Relaxed structures: ZrNi2Si2

The amount of Ga in ZrNi2Si2 was varied, by putting it in place of one Si atom in cells of 45, 25 and 10 atoms. In each cell the atoms and the lattice relaxed.

ZrNi2Si2 (I4/mmm), relaxed in AM05 (VASP):
{"group": "I4/mmm", "cell": {"a": 3.724, "c": 9.638}, "sites": [["Ni", "4d", 0, 0.5, 0.25], ["Si", "4e", 0, 0, 0.38], ["Zr", "2a", 0, 0, 0]]}

Ga substituting for Si in ZrNi2Si2 (I4/mmm), 5.56% Ga, relaxed in r2SCAN (our DFT code):
{"group": "I4mm", "cell": {"a": 11.271, "c": 9.656}, "sites": [["Ga", "2a", 0, 0, 0.0483], ["Ni", "4b", 0, 0.5, 0.4175], ["Ni", "8d", 0, 0.1678, 0.418], ["Ni", "8d", 0, 0.1704, 0.9115], ["Ni", "16e", 0.1666, 0.3334, 0.4169], ["Si", "2a", 0, 0, 0.2925], ["Si", "8c", 0.1668, 0.1668, 0.5457], ["Si", "8c", 0.167, 0.167, 0.787], ["Si", "8d", 0, 0.3326, 0.0463], ["Si", "8d", 0, 0.3335, 0.2875], ["Zr", "2a", 0, 0, 0.6662], ["Zr", "8c", 0.1685, 0.1685, 0.1681], ["Zr", "8d", 0, 0.3339, 0.6666]]}

Ga substituting for Si in ZrNi2Si2 (I4/mmm), 5.56% Ga, relaxed in PBEsol (our DFT code):
{"group": "I4mm", "cell": {"a": 11.209, "c": 9.649}, "sites": [["Ga", "2a", 0, 0, 0.0492], ["Ni", "4b", 0, 0.5, 0.4175], ["Ni", "8d", 0, 0.1678, 0.4179], ["Ni", "8d", 0, 0.17, 0.9117], ["Ni", "16e", 0.1666, 0.3334, 0.9169], ["Si", "2a", 0, 0, 0.2919], ["Si", "8c", 0.1668, 0.1668, 0.5462], ["Si", "8c", 0.1671, 0.1671, 0.7865], ["Si", "8d", 0, 0.3325, 0.0468], ["Si", "8d", 0, 0.3336, 0.287], ["Zr", "2a", 0, 0, 0.6662], ["Zr", "8c", 0.1684, 0.1684, 0.1681], ["Zr", "8d", 0, 0.3339, 0.6666]]}

Ga substituting for Si in ZrNi2Si2 (I4/mmm), 5.56% Ga, relaxed in HSE06 (our DFT code):
{"group": "I4mm", "cell": {"a": 11.292, "c": 9.579}, "sites": [["Ga", "2a", 0, 0, 0.0468], ["Ni", "4b", 0, 0.5, 0.4175], ["Ni", "8d", 0, 0.168, 0.4181], ["Ni", "8d", 0, 0.171, 0.911], ["Ni", "16e", 0.1666, 0.3334, 0.417], ["Si", "2a", 0, 0, 0.2939], ["Si", "8c", 0.1668, 0.1668, 0.5448], ["Si", "8c", 0.167, 0.167, 0.788], ["Si", "8d", 0, 0.3326, 0.0456], ["Si", "8d", 0, 0.3335, 0.2884], ["Zr", "2a", 0, 0, 0.6658], ["Zr", "8c", 0.1687, 0.1687, 0.1683], ["Zr", "8d", 0, 0.3342, 0.6665]]}

Ga substituting for Si in ZrNi2Si2 (I4/mmm), 10% Ga, relaxed in r2SCAN (our DFT code):
{"group": "I4", "cell": {"a": 8.411, "c": 9.67}, "sites": [["Ga", "2a", 0, 0, 0.1816], ["Ni", "4b", 0, 0.5, 0.0505], ["Ni", "8c", 0.0995, 0.7992, 0.5522], ["Ni", "8c", 0.1016, 0.7956, 0.0446], ["Si", "2a", 0, 0, 0.4253], ["Si", "8c", 0.1012, 0.301, 0.9204], ["Si", "8c", 0.1017, 0.3008, 0.6797], ["Zr", "2a", 0, 0, 0.7997], ["Zr", "8c", 0.1008, 0.3034, 0.3013]]}

Ga substituting for Si in ZrNi2Si2 (I4/mmm), 10% Ga, relaxed in PBEsol (our DFT code):
{"group": "I4", "cell": {"a": 8.365, "c": 9.661}, "sites": [["Ga", "2a", 0, 0, 0.1825], ["Ni", "4b", 0, 0.5, 0.0505], ["Ni", "8c", 0.0994, 0.7991, 0.5522], ["Ni", "8c", 0.1014, 0.7961, 0.0446], ["Si", "2a", 0, 0, 0.4248], ["Si", "8c", 0.1012, 0.3011, 0.9198], ["Si", "8c", 0.1019, 0.3009, 0.68], ["Zr", "2a", 0, 0, 0.7997], ["Zr", "8c", 0.1008, 0.3033, 0.3013]]}

Ga substituting for Si in ZrNi2Si2 (I4/mmm), 10% Ga, relaxed in HSE06 (our DFT code):
{"group": "I4", "cell": {"a": 8.437, "c": 9.576}, "sites": [["Ga", "2a", 0, 0, 0.1794], ["Ni", "4b", 0, 0.5, 0.0508], ["Ni", "8c", 0.0992, 0.7994, 0.5523], ["Ni", "8c", 0.1021, 0.7945, 0.0441], ["Si", "2a", 0, 0, 0.4264], ["Si", "8c", 0.1012, 0.301, 0.9218], ["Si", "8c", 0.1016, 0.3007, 0.6786], ["Zr", "2a", 0, 0, 0.7996], ["Zr", "8c", 0.1008, 0.3035, 0.3014]]}

Ga substituting for Si in ZrNi2Si2 (I4/mmm), 25% Ga, relaxed in r2SCAN (our DFT code):
10
Lattice="-3.7758 3.7758 0 -3.7758 -3.7758 0 1.8879 1.8879 4.8591" pbc="T T T"
Zr -3.776 0 0.024
Zr 0 0 0.029
Si -1.888 -1.888 1.162
Si -1.888 1.888 1.213
Ni -1.85 -0.008 2.4
Ni -3.784 1.925 2.4
Ni 0.008 1.85 2.4
Ni -1.925 3.784 2.4
Ga -3.776 0 3.711
Si 0 0 3.695

Ga substituting for Si in ZrNi2Si2 (I4/mmm), 25% Ga, relaxed in PBEsol (our DFT code):
10
Lattice="-3.7525 3.7525 0 -3.7517 -3.7517 0 1.8758 1.8758 4.8601" pbc="T T T"
Zr -3.752 0 0.025
Zr 0 0 0.03
Si -1.876 -1.876 1.155
Si -1.876 1.876 1.205
Ni -1.842 -0.008 2.401
Ni 0.008 1.842 2.401
Ni -3.76 1.91 2.401
Ni -1.91 3.76 2.401
Ga -3.752 0 3.721
Si 0 0 3.7

Ga substituting for Si in ZrNi2Si2 (I4/mmm), 25% Ga, relaxed in AM05 (VASP):
10
Lattice="-3.7473 3.7473 0 -3.7471 -3.7471 0 1.8736 1.8736 4.8599" pbc="T T T"
Zr -3.747 0 0.025
Zr 0 0 0.031
Si -1.874 -1.874 1.154
Si -1.874 1.874 1.202
Ni -1.84 -0.008 2.402
Ni 0.008 1.84 2.402
Ni -3.755 1.908 2.402
Ni -1.908 3.755 2.402
Ga -3.747 0 3.72
Si 0 0 3.702

Ga substituting for Si in ZrNi2Si2 (I4/mmm), 25% Ga, relaxed in r2SCAN+rVV10 (VASP):
10
Lattice="-3.77 3.77 0 -3.7693 -3.7693 0 1.8847 1.8847 4.8445" pbc="T T T"
Zr -3.77 0 0.024
Zr 0 0 0.027
Si -1.885 -1.885 1.159
Si -1.885 1.885 1.208
Ni -1.848 -0.008 2.394
Ni 0.008 1.848 2.394
Ni -3.778 1.922 2.394
Ni -1.922 3.778 2.394
Ga -3.77 0 3.698
Si 0 0 3.685

Ga substituting for Si in ZrNi2Si2 (I4/mmm), 25% Ga, relaxed in HSE06 (our DFT code):
10
Lattice="-3.817 3.817 0 -3.8038 -3.8038 0 1.9019 1.9019 4.7691" pbc="T T T"
Zr -3.81 0.007 0.024
Zr 0 0 0.027
Si -1.902 -1.902 1.164
Si -1.909 1.909 1.222
Ni -1.858 -0.006 2.354
Ni 0.006 1.858 2.354
Ni -3.823 1.959 2.354
Ni -1.959 3.823 2.354
Ga -3.81 0.007 3.614
Si 0 0 3.61
